Relaxed structures: ScTiSnN

One point defect at a time was put into ScTiSnN: Sc vacancy; Sn-on-Ti antisite. The perfect cell has 32 atoms. Its lattice was held, and the atoms relaxed.

A neutral Sc vacancy in ScTiSnN (P-3m1), 32-atom cell, relaxed in r2SCAN:
{"group": "P3m1", "cell": {"a": 6.449, "c": 13.908}, "sites": [["N", "1c", "2/3", "1/3", 0.0033], ["N", "1c", "2/3", "1/3", 0.5011], ["N", "3d", 0.167, 0.3339, 0.5004], ["N", "3d", 0.1761, 0.3522, 0.9939], ["Sc", "1b", "1/3", "2/3", 0.9087], ["Sc", "3d", 0.0069, 0.5035, 0.0853], ["Sc", "3d", 0.324, 0.162, 0.9192], ["Sn", "1a", 0, 0, 0.7401], ["Sn", "1b", "1/3", "2/3", 0.2624], ["Sn", "3d", 0.3277, 0.1639, 0.2599], ["Sn", "3d", 0.5021, 0.0042, 0.7392], ["Ti", "1a", 0, 0, 0.4269], ["Ti", "1b", "1/3", "2/3", 0.5746], ["Ti", "3d", 0.3335, 0.1668, 0.5742], ["Ti", "3d", 0.501, 0.002, 0.4269]]}

A neutral Sc vacancy in ScTiSnN (P-3m1), 32-atom cell, relaxed in PBEsol:
{"group": "P3m1", "cell": {"a": 6.388, "c": 13.842}, "sites": [["N", "1a", 0, 0, 0.003], ["N", "1a", 0, 0, 0.5011], ["N", "3d", 0.5002, 0.0003, 0.5004], ["N", "3d", 0.509, 0.0179, 0.9945], ["Sc", "1c", "2/3", "1/3", 0.909], ["Sc", "3d", 0.1711, 0.3421, 0.919], ["Sc", "3d", 0.34, 0.17, 0.0848], ["Sn", "1b", "1/3", "2/3", 0.74], ["Sn", "1c", "2/3", "1/3", 0.2624], ["Sn", "3d", 0.1692, 0.3383, 0.2597], ["Sn", "3d", 0.3296, 0.1648, 0.7392], ["Ti", "1b", "1/3", "2/3", 0.427], ["Ti", "1c", "2/3", "1/3", 0.5746], ["Ti", "3d", 0.1666, 0.3332, 0.5743], ["Ti", "3d", 0.3318, 0.1659, 0.4269]]}

A neutral Sn-on-Ti antisite in ScTiSnN (P-3m1), 32-atom cell, relaxed in r2SCAN:
{"group": "P3m1", "cell": {"a": 6.449, "c": 13.908}, "sites": [["N", "1c", "2/3", "1/3", 0.4992], ["N", "1c", "2/3", "1/3", 0.9972], ["N", "3d", 0.167, 0.334, 0.9981], ["N", "3d", 0.1868, 0.3736, 0.512], ["Sc", "1a", 0, 0, 0.0856], ["Sc", "1b", "1/3", "2/3", 0.9107], ["Sc", "3d", 0.0019, 0.501, 0.0826], ["Sc", "3d", 0.3323, 0.1662, 0.9133], ["Sn", "1a", 0, 0, 0.4094], ["Sn", "1a", 0, 0, 0.7398], ["Sn", "1b", "1/3", "2/3", 0.2625], ["Sn", "3d", 0.3515, 0.1758, 0.253], ["Sn", "3d", 0.5042, 0.0083, 0.7414], ["Ti", "1b", "1/3", "2/3", 0.5879], ["Ti", "3d", 0.0002, 0.5001, 0.4291], ["Ti", "3d", 0.3263, 0.1631, 0.5732]]}

A neutral Sn-on-Ti antisite in ScTiSnN (P-3m1), 32-atom cell, relaxed in PBEsol:
{"group": "P3m1", "cell": {"a": 6.388, "c": 13.842}, "sites": [["N", "1c", "2/3", "1/3", 0.4991], ["N", "1c", "2/3", "1/3", 0.9973], ["N", "3d", 0.1669, 0.3337, 0.998], ["N", "3d", 0.1847, 0.3693, 0.5112], ["Sc", "1a", 0, 0, 0.0852], ["Sc", "1b", "1/3", "2/3", 0.9111], ["Sc", "3d", 0.0021, 0.501, 0.0823], ["Sc", "3d", 0.3324, 0.1662, 0.9132], ["Sn", "1a", 0, 0, 0.4102], ["Sn", "1a", 0, 0, 0.7398], ["Sn", "1b", "1/3", "2/3", 0.2624], ["Sn", "3d", 0.3507, 0.1753, 0.2529], ["Sn", "3d", 0.5034, 0.0069, 0.7414], ["Ti", "1b", "1/3", "2/3", 0.5875], ["Ti", "3d", 0.0013, 0.5007, 0.4292], ["Ti", "3d", 0.3295, 0.1647, 0.5743]]}
